Computed properties of Co2NiIr2Al5 (Cm)

Co2NiIr2Al5 was modelled from Co2Ni3Al5 (C2/m; itself made from NiAl by substitution) by replacing 66.7% of the Ni by Ir in an ordered pattern.

r2SCAN: meta-GGA DFT (our DFT code), gave the structure
HSE06: hybrid DFT (our DFT code), relaxed for itself
PBEsol: plane-wave DFT (our DFT code), relaxed for itself

Computing times, on virtual CPUs of a shared AMD EPYC server
Method | k-points | One run
r2SCAN (our DFT code) | 8×8×6 | 2.9 min on 2 CPUs
r2SCAN (VASP) | 8×8×6 | not given
PBEsol (our DFT code) | 8×8×6 | 3.4 min on 1 CPU
HSE06 (our DFT code) | 8×8×6 | 2.8 min on 12 CPUs
One run is the wall time to compute the 10-atom cell from scratch, at fixed geometry with those k-points, plus any analysis of its bands, orbitals and charges, which differs between methods.

r2SCAN tends to overstate a metal's moments. HSE06 tends to make a metal's bands too wide and its moments too large, so a GGA is often nearer to measurement. The density of states is a broadened average over interpolated bands, and can be 20% or more from the value at the Fermi level itself. The spins were started parallel, and another order may lie lower.

The crystal is monoclinic (Cm). Its primitive cell in extended XYZ format, in Å:
10
Lattice="6.2069 -2.0642 -0.0149 6.2069 2.0642 -0.0149 -1.3908 0 4.8764" pbc="T T T"
Al 6.197 0 4.312
Al 8.931 0 3.37
Al -0.662 0 2.447
Al 2.042 0 1.513
Al 4.843 0 0.493
Co 4.126 0 2.911
Co 6.91 0 1.919
Ir -1.381 0 4.86
Ir 9.636 0 0.953
Ni 1.365 0 3.923

Formation energy (eV/atom): r2SCAN gives −0.769, HSE06 gives −0.864, PBEsol gives −0.727
Spin moment per atom (μB): r2SCAN gives 0.18, HSE06 gives 0.24, PBEsol gives 0.09
Volume per atom (Å³): r2SCAN gives 12.49, HSE06 gives 12.66, PBEsol gives 12.34
Density of states within 0.4 eV of E_F (states/eV per atom): r2SCAN gives 0.28, HSE06 gives 0.23, PBEsol gives 0.46

It has no band gap in r2SCAN. It has none in HSE06 either. OFR2 in the program VASP has no result, as it failed a test of convergence.

At 0 K, the machine-learned potential MACE-MPA-0 finds no imaginary vibration in a supercell of 80 atoms. Its r2SCAN energy of mixing from Co2Ni3Al5 and Co2Ir3Al5 in the C2/m structure is −13 meV/atom.